Relaxed structures: Ga5AlP3As3

In Ga5AlP3As3, every As atom was replaced by N or Sb. Each began in the structure of Ga5AlP3As3, and the atoms and the lattice relaxed within its symmetry.

Ga5AlP3As3 (P3m1), relaxed in r2SCAN+D3(BJ):
{"group": "P3m1", "cell": {"a": 3.916, "c": 19.184}, "sites": [["Al", "1a", 0, 0, 0.4976], ["As", "1a", 0, 0, 0.1292], ["As", "1b", "1/3", "2/3", 0.7873], ["As", "1c", "2/3", "1/3", 0.9582], ["Ga", "1a", 0, 0, 0.0023], ["Ga", "1b", "1/3", "2/3", 0.1734], ["Ga", "1b", "1/3", "2/3", 0.6601], ["Ga", "1c", "2/3", "1/3", 0.3353], ["Ga", "1c", "2/3", "1/3", 0.8313], ["P", "1a", 0, 0, 0.6207], ["P", "1b", "1/3", "2/3", 0.2959], ["P", "1c", "2/3", "1/3", 0.4585]]}

Ga5AlP3N3 (P3m1), relaxed in r2SCAN:
{"group": "P3m1", "cell": {"a": 3.523, "c": 17.418}, "sites": [["Al", "1a", 0, 0, 0.512], ["Ga", "1a", 0, 0, 0.9896], ["Ga", "1b", "1/3", "2/3", 0.1333], ["Ga", "1b", "1/3", "2/3", 0.7027], ["Ga", "1c", "2/3", "1/3", 0.3225], ["Ga", "1c", "2/3", "1/3", 0.8464], ["N", "1a", 0, 0, 0.1011], ["N", "1b", "1/3", "2/3", 0.8145], ["N", "1c", "2/3", "1/3", 0.9578], ["P", "1a", 0, 0, 0.6465], ["P", "1b", "1/3", "2/3", 0.2678], ["P", "1c", "2/3", "1/3", 0.4558]]}

Ga5AlP3N3 (P3m1), relaxed in PBEsol:
{"group": "P3m1", "cell": {"a": 3.512, "c": 17.453}, "sites": [["Al", "1a", 0, 0, 0.5125], ["Ga", "1a", 0, 0, 0.9895], ["Ga", "1b", "1/3", "2/3", 0.1327], ["Ga", "1b", "1/3", "2/3", 0.7035], ["Ga", "1c", "2/3", "1/3", 0.3226], ["Ga", "1c", "2/3", "1/3", 0.8466], ["N", "1a", 0, 0, 0.101], ["N", "1b", "1/3", "2/3", 0.8149], ["N", "1c", "2/3", "1/3", 0.9579], ["P", "1a", 0, 0, 0.6465], ["P", "1b", "1/3", "2/3", 0.2671], ["P", "1c", "2/3", "1/3", 0.4552]]}

Ga5AlP3N3 (P3m1), relaxed in r2SCAN+D3(BJ):
{"group": "P3m1", "cell": {"a": 3.508, "c": 17.363}, "sites": [["Al", "1a", 0, 0, 0.5121], ["Ga", "1a", 0, 0, 0.9896], ["Ga", "1b", "1/3", "2/3", 0.1332], ["Ga", "1b", "1/3", "2/3", 0.7027], ["Ga", "1c", "2/3", "1/3", 0.3226], ["Ga", "1c", "2/3", "1/3", 0.8464], ["N", "1a", 0, 0, 0.1012], ["N", "1b", "1/3", "2/3", 0.8147], ["N", "1c", "2/3", "1/3", 0.9579], ["P", "1a", 0, 0, 0.6464], ["P", "1b", "1/3", "2/3", 0.2676], ["P", "1c", "2/3", "1/3", 0.4557]]}

Ga5AlP3Sb3 (P3m1), relaxed in r2SCAN:
{"group": "P3m1", "cell": {"a": 4.101, "c": 20.126}, "sites": [["Al", "1a", 0, 0, 0.4929], ["Ga", "1a", 0, 0, 0.0076], ["Ga", "1b", "1/3", "2/3", 0.1881], ["Ga", "1b", "1/3", "2/3", 0.6459], ["Ga", "1c", "2/3", "1/3", 0.3404], ["Ga", "1c", "2/3", "1/3", 0.8271], ["P", "1a", 0, 0, 0.6108], ["P", "1b", "1/3", "2/3", 0.305], ["P", "1c", "2/3", "1/3", 0.4587], ["Sb", "1a", 0, 0, 0.1381], ["Sb", "1b", "1/3", "2/3", 0.7776], ["Sb", "1c", "2/3", "1/3", 0.9578]]}

Ga5AlP3Sb3 (P3m1), relaxed in PBEsol:
{"group": "P3m1", "cell": {"a": 4.088, "c": 20.07}, "sites": [["Al", "1a", 0, 0, 0.4928], ["Ga", "1a", 0, 0, 0.0078], ["Ga", "1b", "1/3", "2/3", 0.1887], ["Ga", "1b", "1/3", "2/3", 0.6452], ["Ga", "1c", "2/3", "1/3", 0.3404], ["Ga", "1c", "2/3", "1/3", 0.8269], ["P", "1a", 0, 0, 0.6109], ["P", "1b", "1/3", "2/3", 0.3056], ["P", "1c", "2/3", "1/3", 0.4588], ["Sb", "1a", 0, 0, 0.1382], ["Sb", "1b", "1/3", "2/3", 0.777], ["Sb", "1c", "2/3", "1/3", 0.9576]]}

Ga5AlP3Sb3 (P3m1), relaxed in r2SCAN+D3(BJ):
{"group": "P3m1", "cell": {"a": 4.08, "c": 20.031}, "sites": [["Al", "1a", 0, 0, 0.4929], ["Ga", "1a", 0, 0, 0.0077], ["Ga", "1b", "1/3", "2/3", 0.1882], ["Ga", "1b", "1/3", "2/3", 0.6458], ["Ga", "1c", "2/3", "1/3", 0.3404], ["Ga", "1c", "2/3", "1/3", 0.8271], ["P", "1a", 0, 0, 0.6108], ["P", "1b", "1/3", "2/3", 0.3052], ["P", "1c", "2/3", "1/3", 0.4587], ["Sb", "1a", 0, 0, 0.1381], ["Sb", "1b", "1/3", "2/3", 0.7774], ["Sb", "1c", "2/3", "1/3", 0.9577]]}

Ga5AlP3Sb3 (P3m1), held on the lattice of Ga5AlP3As3, relaxed in r2SCAN:
{"group": "P3m1", "cell": {"a": 3.934, "c": 19.271}, "sites": [["Al", "1a", 0, 0, 0.4921], ["Ga", "1a", 0, 0, 0.0082], ["Ga", "1b", "1/3", "2/3", 0.1896], ["Ga", "1b", "1/3", "2/3", 0.644], ["Ga", "1c", "2/3", "1/3", 0.3406], ["Ga", "1c", "2/3", "1/3", 0.8268], ["P", "1a", 0, 0, 0.6111], ["P", "1b", "1/3", "2/3", 0.3072], ["P", "1c", "2/3", "1/3", 0.4599], ["Sb", "1a", 0, 0, 0.1381], ["Sb", "1b", "1/3", "2/3", 0.7756], ["Sb", "1c", "2/3", "1/3", 0.9569]]}

Ga5AlP3Sb3 (P3m1), held on the lattice of Ga5AlP3As3, relaxed in PBEsol:
{"group": "P3m1", "cell": {"a": 3.927, "c": 19.236}, "sites": [["Al", "1a", 0, 0, 0.4914], ["Ga", "1a", 0, 0, 0.0088], ["Ga", "1b", "1/3", "2/3", 0.191], ["Ga", "1b", "1/3", "2/3", 0.6424], ["Ga", "1c", "2/3", "1/3", 0.3411], ["Ga", "1c", "2/3", "1/3", 0.8262], ["P", "1a", 0, 0, 0.6107], ["P", "1b", "1/3", "2/3", 0.3085], ["P", "1c", "2/3", "1/3", 0.4604], ["Sb", "1a", 0, 0, 0.1386], ["Sb", "1b", "1/3", "2/3", 0.7744], ["Sb", "1c", "2/3", "1/3", 0.9564]]}

Ga5AlP3Sb3 (P3m1), held on the lattice of Ga5AlP3As3, relaxed in r2SCAN+D3(BJ):
{"group": "P3m1", "cell": {"a": 3.916, "c": 19.183}, "sites": [["Al", "1a", 0, 0, 0.4919], ["Ga", "1a", 0, 0, 0.0083], ["Ga", "1b", "1/3", "2/3", 0.1899], ["Ga", "1b", "1/3", "2/3", 0.6437], ["Ga", "1c", "2/3", "1/3", 0.3407], ["Ga", "1c", "2/3", "1/3", 0.8267], ["P", "1a", 0, 0, 0.611], ["P", "1b", "1/3", "2/3", 0.3075], ["P", "1c", "2/3", "1/3", 0.4601], ["Sb", "1a", 0, 0, 0.1382], ["Sb", "1b", "1/3", "2/3", 0.7753], ["Sb", "1c", "2/3", "1/3", 0.9567]]}
